Relaxed structures: Hf3C2

In Hf3C2, every C atom was replaced by B, Si or Ge. Each began in the structure of Hf3C2, and the atoms and the lattice relaxed within its symmetry.

Hf3B2 (P63/mmc), unstable to distortion according to a learned potential, relaxed in PBE:
{"group": "P6_3/mmc", "cell": {"a": 3.387, "c": 17.146}, "sites": [["B", "4f", "1/3", "2/3", 0.0849], ["Hf", "2a", 0, 0, 0], ["Hf", "4f", "1/3", "2/3", 0.6565]]}

Hf3Si2 (P63/mmc), unstable to distortion according to a learned potential, relaxed in PBE:
{"group": "P6_3/mmc", "cell": {"a": 3.704, "c": 18.25}, "sites": [["Hf", "2a", 0, 0, 0], ["Hf", "4f", "1/3", "2/3", 0.666], ["Si", "4f", "1/3", "2/3", 0.0861]]}
